Relaxed structures: Cu3AsS4

In Cu3AsS4, one S atom in 16 was replaced by N, Sb or Te. All runs used one cell of 32 atoms, in which the atoms and the lattice relaxed.

N substituting for S in Cu3AsS4 (P-43m), 1 in 16, relaxed in r2SCAN (VASP):
{"group": "R3m", "cell": {"a": 14.743, "c": 8.978}, "sites": [["As", "3a", 0, 0, 0.0257], ["As", "9b", 0.1678, 0.3356, 0.3328], ["Cu", "9b", 0.0822, 0.1645, 0.6698], ["Cu", "9b", 0.141, 0.0705, 0.3157], ["Cu", "18c", 0.0016, 0.2526, 0.0025], ["N", "3a", 0, 0, 0.2243], ["S", "9b", 0.0001, 0.5, 0.2549], ["S", "9b", 0.0832, 0.1663, 0.9211], ["S", "9b", 0.1627, 0.0814, 0.5751], ["S", "18c", 0.088, 0.4204, 0.9211]]}

N substituting for S in Cu3AsS4 (P-43m), 1 in 16, relaxed in PBEsol (VASP):
{"group": "R3m", "cell": {"a": 14.67, "c": 8.928}, "sites": [["As", "3a", 0, 0, 0.0246], ["As", "9b", 0.1681, 0.3362, 0.3327], ["Cu", "9b", 0.0824, 0.1647, 0.6695], ["Cu", "9b", 0.141, 0.0705, 0.3151], ["Cu", "18c", 0.0017, 0.2529, 0.0031], ["N", "3a", 0, 0, 0.2267], ["S", "9b", 0.0843, 0.1687, 0.9199], ["S", "9b", 0.1597, 0.0798, 0.5726], ["S", "9b", 0.1667, 0.3334, 0.5921], ["S", "18c", 0.0894, 0.4196, 0.9207]]}

Sb substituting for S in Cu3AsS4 (P-43m), 1 in 16, relaxed in r2SCAN (VASP):
{"group": "R3m", "cell": {"a": 14.903, "c": 9.31}, "sites": [["As", "3a", 0, 0, 0.9962], ["As", "9b", 0.0014, 0.5007, 0.0073], ["Cu", "9b", 0.0824, 0.1648, 0.6645], ["Cu", "9b", 0.1902, 0.0951, 0.341], ["Cu", "18c", 0.0006, 0.249, 0.9973], ["S", "9b", 0.0009, 0.5004, 0.2577], ["S", "9b", 0.0827, 0.1654, 0.9094], ["S", "9b", 0.1697, 0.0848, 0.5819], ["S", "18c", 0.0813, 0.4128, 0.9087], ["Sb", "3a", 0, 0, 0.2824]]}

Sb substituting for S in Cu3AsS4 (P-43m), 1 in 16, relaxed in PBEsol (VASP):
{"group": "R3m", "cell": {"a": 14.809, "c": 9.266}, "sites": [["As", "3a", 0, 0, 0.9971], ["As", "9b", 0.0012, 0.5006, 0.0082], ["Cu", "9b", 0.0823, 0.1645, 0.6645], ["Cu", "9b", 0.1918, 0.0959, 0.3421], ["Cu", "18c", 0.0011, 0.2492, 0.9965], ["S", "9b", 0.0008, 0.5004, 0.2619], ["S", "9b", 0.0836, 0.1672, 0.9081], ["S", "9b", 0.167, 0.0835, 0.5807], ["S", "18c", 0.0821, 0.4123, 0.9068], ["Sb", "3a", 0, 0, 0.2864]]}

Te substituting for S in Cu3AsS4 (P-43m), 1 in 16, relaxed in r2SCAN (VASP):
{"group": "R3m", "cell": {"a": 14.972, "c": 9.224}, "sites": [["As", "3a", 0, 0, 0.9864], ["As", "9b", 0.0015, 0.5008, 0.0033], ["Cu", "9b", 0.0835, 0.167, 0.6634], ["Cu", "9b", 0.1874, 0.0937, 0.3417], ["Cu", "18c", 0.0861, 0.4188, 0.6664], ["S", "9b", 0.0002, 0.5001, 0.2525], ["S", "9b", 0.0842, 0.1684, 0.9102], ["S", "9b", 0.169, 0.0845, 0.5852], ["S", "18c", 0.0803, 0.4115, 0.913], ["Te", "3a", 0, 0, 0.2683]]}

Te substituting for S in Cu3AsS4 (P-43m), 1 in 16, relaxed in PBEsol (VASP):
{"group": "R3m", "cell": {"a": 14.889, "c": 9.175}, "sites": [["As", "3a", 0, 0, 0.9857], ["As", "9b", 0.0017, 0.5008, 0.0035], ["Cu", "9b", 0.0834, 0.1667, 0.6637], ["Cu", "9b", 0.1877, 0.0939, 0.3425], ["Cu", "18c", 0.086, 0.4185, 0.666], ["S", "9b", 0.0003, 0.5001, 0.2567], ["S", "9b", 0.0855, 0.1709, 0.9095], ["S", "9b", 0.1663, 0.0832, 0.5844], ["S", "18c", 0.0816, 0.4103, 0.9113], ["Te", "3a", 0, 0, 0.2702]]}
